Relaxed structures: Ta4NiIr7

Biaxial strain was applied to Ta4NiIr7 in the (001) plane. Positive strain is tensile. Indices refer to the conventional cell of the ordered crystal (C2/m). The atoms and the rest of the lattice relaxed, so that the only stress is the imposed one.

Ta4NiIr7 (C2/m), relaxed in r2SCAN+rVV10+SOC:
{"group": "C2/m", "cell": {"a": 7.84, "b": 7.593, "c": 6.296, "beta": 108.11}, "sites": [["Ir", "2b", 0, 0.5, 0], ["Ir", "4e", 0.25, 0.25, 0], ["Ir", "8j", 0.0822, 0.2491, 0.3307], ["Ni", "2a", 0, 0, 0], ["Ta", "4i", 0.1697, 0, 0.6894], ["Ta", "4i", 0.1743, 0.5, 0.6865]]}

Ta4NiIr7 (C2/m), -2% biaxial strain in the (001) plane, relaxed in r2SCAN:
{"group": "C2/m", "cell": {"a": 7.713, "b": 7.457, "c": 6.412, "beta": 107.47}, "sites": [["Ir", "2b", 0, 0.5, 0], ["Ir", "4e", 0.25, 0.25, 0], ["Ir", "8j", 0.0823, 0.2495, 0.3311], ["Ni", "2a", 0, 0, 0], ["Ta", "4i", 0.17, 0, 0.6897], ["Ta", "4i", 0.1742, 0.5, 0.6872]]}

Ta4NiIr7 (C2/m), -2% biaxial strain in the (001) plane, relaxed in PBEsol:
{"group": "C2/m", "cell": {"a": 7.67, "b": 7.45, "c": 6.378, "beta": 107.47}, "sites": [["Ir", "2b", 0, 0.5, 0], ["Ir", "4e", 0.25, 0.25, 0], ["Ir", "8j", 0.0822, 0.25, 0.3307], ["Ni", "2a", 0, 0, 0], ["Ta", "4i", 0.1693, 0, 0.6891], ["Ta", "4i", 0.1745, 0.5, 0.6864]]}

Ta4NiIr7 (C2/m), -2% biaxial strain in the (001) plane, relaxed in r2SCAN+rVV10+SOC:
{"group": "C2/m", "cell": {"a": 7.684, "b": 7.441, "c": 6.388, "beta": 107.47}, "sites": [["Ir", "2b", 0, 0.5, 0], ["Ir", "4e", 0.25, 0.25, 0], ["Ir", "8j", 0.0823, 0.2497, 0.331], ["Ni", "2a", 0, 0, 0], ["Ta", "4i", 0.1697, 0, 0.6891], ["Ta", "4i", 0.1742, 0.5, 0.6865]]}

Ta4NiIr7 (C2/m), -1% biaxial strain in the (001) plane, relaxed in r2SCAN:
{"group": "C2/m", "cell": {"a": 7.791, "b": 7.533, "c": 6.365, "beta": 107.79}, "sites": [["Ir", "2b", 0, 0.5, 0], ["Ir", "4e", 0.25, 0.25, 0], ["Ir", "8j", 0.0823, 0.2492, 0.331], ["Ni", "2a", 0, 0, 0], ["Ta", "4i", 0.1701, 0, 0.6899], ["Ta", "4i", 0.1742, 0.5, 0.6873]]}

Ta4NiIr7 (C2/m), -1% biaxial strain in the (001) plane, relaxed in PBEsol:
{"group": "C2/m", "cell": {"a": 7.748, "b": 7.526, "c": 6.33, "beta": 107.79}, "sites": [["Ir", "2b", 0, 0.5, 0], ["Ir", "4e", 0.25, 0.25, 0], ["Ir", "8j", 0.0822, 0.2497, 0.3306], ["Ni", "2a", 0, 0, 0], ["Ta", "4i", 0.1694, 0, 0.6892], ["Ta", "4i", 0.1745, 0.5, 0.6863]]}

Ta4NiIr7 (C2/m), -1% biaxial strain in the (001) plane, relaxed in r2SCAN+rVV10+SOC:
{"group": "C2/m", "cell": {"a": 7.762, "b": 7.516, "c": 6.342, "beta": 107.79}, "sites": [["Ir", "2b", 0, 0.5, 0], ["Ir", "4e", 0.25, 0.25, 0], ["Ir", "8j", 0.0822, 0.2494, 0.3308], ["Ni", "2a", 0, 0, 0], ["Ta", "4i", 0.1697, 0, 0.6893], ["Ta", "4i", 0.1742, 0.5, 0.6865]]}

Ta4NiIr7 (C2/m), +1% biaxial strain in the (001) plane, relaxed in r2SCAN:
{"group": "C2/m", "cell": {"a": 7.949, "b": 7.686, "c": 6.266, "beta": 108.44}, "sites": [["Ir", "2b", 0, 0.5, 0], ["Ir", "4e", 0.25, 0.25, 0], ["Ir", "8j", 0.0821, 0.2486, 0.3306], ["Ni", "2a", 0, 0, 0], ["Ta", "4i", 0.1699, 0, 0.6898], ["Ta", "4i", 0.1743, 0.5, 0.6869]]}

Ta4NiIr7 (C2/m), +1% biaxial strain in the (001) plane, relaxed in PBEsol:
{"group": "C2/m", "cell": {"a": 7.905, "b": 7.678, "c": 6.231, "beta": 108.45}, "sites": [["Ir", "2b", 0, 0.5, 0], ["Ir", "4e", 0.25, 0.25, 0], ["Ir", "8j", 0.0821, 0.2492, 0.3301], ["Ni", "2a", 0, 0, 0], ["Ta", "4i", 0.1692, 0, 0.6889], ["Ta", "4i", 0.1745, 0.5, 0.6859]]}

Ta4NiIr7 (C2/m), +1% biaxial strain in the (001) plane, relaxed in r2SCAN+rVV10+SOC:
{"group": "C2/m", "cell": {"a": 7.919, "b": 7.668, "c": 6.247, "beta": 108.44}, "sites": [["Ir", "2b", 0, 0.5, 0], ["Ir", "4e", 0.25, 0.25, 0], ["Ir", "8j", 0.0821, 0.2487, 0.3305], ["Ni", "2a", 0, 0, 0], ["Ta", "4i", 0.1696, 0, 0.6893], ["Ta", "4i", 0.1743, 0.5, 0.6864]]}

Ta4NiIr7 (C2/m), +2% biaxial strain in the (001) plane, relaxed in r2SCAN:
{"group": "C2/m", "cell": {"a": 8.027, "b": 7.762, "c": 6.218, "beta": 108.78}, "sites": [["Ir", "2b", 0, 0.5, 0], ["Ir", "4e", 0.25, 0.25, 0], ["Ir", "8j", 0.0821, 0.2482, 0.3304], ["Ni", "2a", 0, 0, 0], ["Ta", "4i", 0.1697, 0, 0.6896], ["Ta", "4i", 0.1743, 0.5, 0.6867]]}

Ta4NiIr7 (C2/m), +2% biaxial strain in the (001) plane, relaxed in PBEsol:
{"group": "C2/m", "cell": {"a": 7.983, "b": 7.754, "c": 6.182, "beta": 108.79}, "sites": [["Ir", "2b", 0, 0.5, 0], ["Ir", "4e", 0.25, 0.25, 0], ["Ir", "8j", 0.082, 0.2488, 0.3299], ["Ni", "2a", 0, 0, 0], ["Ta", "4i", 0.1691, 0, 0.6888], ["Ta", "4i", 0.1745, 0.5, 0.6856]]}

Ta4NiIr7 (C2/m), +2% biaxial strain in the (001) plane, relaxed in r2SCAN+rVV10+SOC:
{"group": "C2/m", "cell": {"a": 7.997, "b": 7.744, "c": 6.198, "beta": 108.77}, "sites": [["Ir", "2b", 0, 0.5, 0], ["Ir", "4e", 0.25, 0.25, 0], ["Ir", "8j", 0.0821, 0.2483, 0.3303], ["Ni", "2a", 0, 0, 0], ["Ta", "4i", 0.1694, 0, 0.6892], ["Ta", "4i", 0.1744, 0.5, 0.6861]]}

Ta4NiIr7 (C2/m), +2% biaxial strain in the (001) plane, relaxed in HSE06:
{"group": "C2/m", "cell": {"a": 8.024, "b": 7.727, "c": 6.204, "beta": 108.83}, "sites": [["Ir", "2b", 0, 0.5, 0], ["Ir", "4e", 0.25, 0.25, 0], ["Ir", "8j", 0.0821, 0.2484, 0.3307], ["Ni", "2a", 0, 0, 0], ["Ta", "4i", 0.1703, 0, 0.6909], ["Ta", "4i", 0.1745, 0.5, 0.6885]]}

Ta4NiIr7 (C2/m), +2% biaxial strain in the (001) plane, other dimensions held, relaxed in r2SCAN:
{"group": "C2/m", "cell": {"a": 8.027, "b": 7.762, "c": 6.328, "beta": 108.45}, "sites": [["Ir", "2b", 0, 0.5, 0], ["Ir", "4e", 0.25, 0.25, 0], ["Ir", "8j", 0.0821, 0.2486, 0.3307], ["Ni", "2a", 0, 0, 0], ["Ta", "4i", 0.1704, 0, 0.6905], ["Ta", "4i", 0.1743, 0.5, 0.688]]}

Ta4NiIr7 (C2/m), +2% biaxial strain in the (001) plane, other dimensions held, relaxed in PBEsol:
{"group": "C2/m", "cell": {"a": 7.983, "b": 7.754, "c": 6.291, "beta": 108.45}, "sites": [["Ir", "2b", 0, 0.5, 0], ["Ir", "4e", 0.25, 0.25, 0], ["Ir", "8j", 0.082, 0.2492, 0.3302], ["Ni", "2a", 0, 0, 0], ["Ta", "4i", 0.1697, 0, 0.6898], ["Ta", "4i", 0.1745, 0.5, 0.6869]]}

Ta4NiIr7 (C2/m), +2% biaxial strain in the (001) plane, other dimensions held, relaxed in r2SCAN+rVV10+SOC:
{"group": "C2/m", "cell": {"a": 7.997, "b": 7.744, "c": 6.308, "beta": 108.45}, "sites": [["Ir", "2b", 0, 0.5, 0], ["Ir", "4e", 0.25, 0.25, 0], ["Ir", "8j", 0.0821, 0.2487, 0.3306], ["Ni", "2a", 0, 0, 0], ["Ta", "4i", 0.17, 0, 0.6901], ["Ta", "4i", 0.1743, 0.5, 0.6874]]}
